Computed properties of Zr4Hg (C2/m)

Zr4Hg was modelled from Zr4Ag (C2/m) by replacing Ag by Li, then replacing Li by Hg.

We optimised the atoms and lattice with plane-wave r2SCAN in VASP, keeping the symmetry. For comparison we relaxed it with PBEsol (VASP), the machine-learned potential PET-OMat-S and SOGGA (VASP).

Computing times, on virtual CPUs of a shared Intel Xeon server
Method | k-points | One run
r2SCAN (VASP) | 13×13×13 | not given
r2SCAN (GPAW) | 13×13×13 | 35 min on 8 CPUs
PBEsol (VASP) | 13×13×13 | not given
SOGGA (VASP) | 13×13×13 | not given
PET-OMat-S | n/a | under 1 s on 1 CPU
One run is the wall time to compute the 5-atom cell from scratch, at fixed geometry with those k-points, plus any analysis of its bands, orbitals and charges, which differs between methods.

SOGGA is a GGA for solids, which keeps the gradient expansion to second order. The density of states is a broadened average over interpolated bands, and can be 20% or more from the value at the Fermi level itself.

The crystal is monoclinic (C2/m). Its primitive cell in extended XYZ format, in Å:
5
Lattice="0 -3.303 0 -5.4761 1.6515 -0.112 -0.7738 1.6515 -6.279" pbc="T T T"
Zr -2.22 -1.651 -1.287
Zr -4.03 1.651 -5.104
Zr -4.606 0 -2.532
Zr -1.644 0 -3.859
Hg 0 0 0

At 0 K, PET-OMat-S finds no imaginary vibration in a supercell of 80 atoms.

Property | Method and value
Formation energy (eV/atom) | r2SCAN gives −0.086, PBEsol gives −0.116, PET-OMat-S gives −0.049, SOGGA gives −0.125
Volume per atom (Å³) | r2SCAN gives 22.66, PBEsol gives 21.79, PET-OMat-S gives 22.80, SOGGA gives 21.64
Bulk modulus (GPa) | PET-OMat-S gives 86
Density of states at E_F (states/eV per atom) | r2SCAN gives 0.97, PBEsol gives 1.05, SOGGA gives 1.04

It has no band gap in r2SCAN, and the states at the Fermi level are mainly Zr d.